Relaxed structures: Na3LiS4

Films of Na3LiS4 with (11-20) faces were cut to different thicknesses. Each has the bulk's composition, and bare surfaces. The in-plane lattice was held at the bulk's, and all atoms relaxed.

The (11-20) surface of Na3LiS4 (P-6m2), 4.3 Å film, relaxed in PBEsol (GPAW):
16
Lattice="10.1514 0 0 0 7.4756 0 0 0 15.158" pbc="T T F"
Na 0 0.896 6.318
Na 2.51 3.713 6.616
Na 7.641 3.713 6.616
S 4 1.454 6.738
S 6.151 1.454 6.738
S 1.074 5.953 6.697
S 9.078 5.953 6.697
Li 5.076 6.767 6.914
Li 5.076 3.029 8.244
S 4 5.191 8.42
S 6.151 5.191 8.42
S 1.074 2.215 8.461
S 9.078 2.215 8.461
Na 2.51 7.451 8.542
Na 7.641 7.451 8.542
Na 0 4.634 8.84

The (11-20) surface of Na3LiS4 (P-6m2), 6.5 Å film, relaxed in PBEsol (GPAW):
24
Lattice="10.1514 0 0 0 7.4756 0 0 0 17.316" pbc="T T F"
Na 0 0.985 6.411
S 1.077 6.014 6.403
S 9.074 6.014 6.403
S 4.001 1.386 6.618
S 6.151 1.386 6.618
Na 2.616 3.758 6.666
Na 7.536 3.758 6.666
Li 5.076 6.781 7.066
S 1.079 2.345 8.658
Li 5.076 2.302 8.658
S 9.072 2.345 8.658
Na 0 4.93 8.658
S 4.001 5.142 8.658
S 6.15 5.142 8.658
Na 2.39 7.407 8.658
Na 7.761 7.407 8.658
Li 5.076 6.781 10.25
Na 2.616 3.758 10.65
Na 7.536 3.758 10.65
S 4.001 1.386 10.698
S 6.151 1.386 10.698
Na 0 0.985 10.905
S 1.077 6.014 10.913
S 9.074 6.014 10.913

The (11-20) surface of Na3LiS4 (P-6m2), 8.6 Å film, relaxed in PBEsol (GPAW):
32
Lattice="10.1514 0 0 0 7.4756 0 0 0 19.474" pbc="T T F"
Na 0 0.986 6.309
S 1.077 6.029 6.466
S 9.074 6.029 6.466
Na 2.628 3.781 6.607
Na 7.523 3.781 6.607
S 4.002 1.403 6.759
S 6.149 1.403 6.759
Li 5.076 6.775 7.185
S 1.081 2.361 8.484
S 9.07 2.361 8.484
S 4.001 5.063 8.645
S 6.15 5.063 8.645
Li 5.076 2.506 8.723
Na 0 4.916 8.699
Na 2.444 7.411 8.675
Na 7.707 7.411 8.675
Na 0 1.178 10.775
S 4.001 1.325 10.829
S 6.15 1.325 10.829
Na 2.444 3.674 10.799
Na 7.707 3.674 10.799
Li 5.076 6.244 10.751
S 1.081 6.099 10.99
S 9.07 6.099 10.99
Li 5.076 3.037 12.289
S 4.002 5.141 12.715
S 6.149 5.141 12.715
Na 2.628 0.043 12.867
Na 7.523 0.043 12.867
S 1.077 2.291 13.008
S 9.074 2.291 13.008
Na 0 4.723 13.165

The (11-20) surface of Na3LiS4 (P-6m2), 10.8 Å film, relaxed in PBEsol (GPAW):
40
Lattice="10.1514 0 0 0 7.4756 0 0 0 21.632" pbc="T T F"
Na 0 1.019 6.308
S 1.077 6.05 6.363
S 9.074 6.05 6.363
Na 2.651 3.811 6.642
Na 7.5 3.811 6.642
S 4.003 1.41 6.749
S 6.148 1.41 6.749
Li 5.076 6.803 7.286
S 1.082 2.381 8.518
S 9.069 2.381 8.518
Na 0 4.926 8.587
Na 2.418 7.418 8.617
Na 7.733 7.418 8.617
S 4.003 5.065 8.74
S 6.149 5.065 8.74
Li 5.076 2.41 8.766
Na 0 1.223 10.816
S 4.001 1.219 10.816
S 6.151 1.219 10.816
Na 2.558 3.672 10.816
Na 7.594 3.672 10.816
S 1.08 6.143 10.816
S 9.071 6.143 10.816
Li 5.076 6.313 10.816
Li 5.076 2.41 12.866
S 4.003 5.065 12.892
S 6.149 5.065 12.892
Na 0 4.926 13.045
Na 2.418 7.418 13.015
Na 7.733 7.418 13.015
S 1.082 2.381 13.114
S 9.069 2.381 13.114
Li 5.076 6.803 14.346
S 4.003 1.41 14.883
S 6.148 1.41 14.883
Na 2.651 3.811 14.99
Na 7.5 3.811 14.99
Na 0 1.019 15.324
S 1.077 6.05 15.269
S 9.074 6.05 15.269
